MgPb4S3Se2 (R3m)

This crystal was derived from MgCd4S3Se2 (R3m; itself made from CdS by substitution) by replacing Cd by Pb.

r2SCAN: meta-GGA DFT (our DFT code), gave the structure
HSE06: hybrid DFT (our DFT code), relaxed for itself
PBEsol: plane-wave DFT (our DFT code), relaxed for itself

Computing times, on virtual CPUs of a shared AMD EPYC server
Method | k-points | One run
r2SCAN (our DFT code) | 7×7×7 | 3.6 min on 1 CPU
PBEsol (our DFT code) | 7×7×7 | 1.9 min on 1 CPU
SCAN+rVV10 (VASP) | 7×7×7 | not given
r2SCAN (our DFT code, second run) | 7×7×7 | 1.9 min on 1 CPU
HSE06 (our DFT code) | 7×7×7 | 99 s on 16 CPUs
HSE12 (our DFT code) | 7×7×7 | 90 s on 16 CPUs
One run is the wall time to compute the 10-atom cell from scratch, at fixed geometry with those k-points, plus any analysis of its bands, orbitals and charges, which differs between methods.

The cell's proportions changed by 29% as it relaxed. A machine-learned potential finds that this structure, once disturbed, distorts and gains at least 83 meV per atom. Spin-orbit coupling is left out of the properties listed below, though the crystal holds Pb. The formation energy's elemental references include the S8 molecule.

The crystal is trigonal (R3m). Its primitive cell in extended XYZ format, in Å:
10
Lattice="-4.1189 0 0 2.0595 -3.5671 0 2.0595 1.189 22.5316" pbc="T T T"
Mg -2.059 -1.189 4.517
S 0 0 3.981
S -2.059 -1.189 7.126
S 2.059 -1.189 21.731
Se 0 -2.378 11.896
Se 0 0 16.854
Pb 0 0 0.583
Pb 0 -2.378 8.484
Pb 0 0 13.446
Pb 2.059 -1.189 18.407

Mg has 4 S at 2.44 to 2.61 Å.

At 0 K, r2SCAN finds a vibration that is very soft or unstable.

Property | r2SCAN | HSE06 | PBEsol
Band gap (eV) | 0.80 | 1.13 | 0.49
Formation energy (eV/atom) | −0.695 | −0.614 | −0.518
Volume per atom (Å³) | 33.10 | 33.42 | 32.02
Harmonic-mean electron mass (m_e) | 0.918 | 0.875 | n/a
Harmonic-mean hole mass (m_e) | 0.94 | 0.88 | n/a
Highest TO phonon at Γ (cm⁻¹) | n/a | n/a | 337

In r2SCAN the gap is indirect; the valence edge is mainly S p and Se p.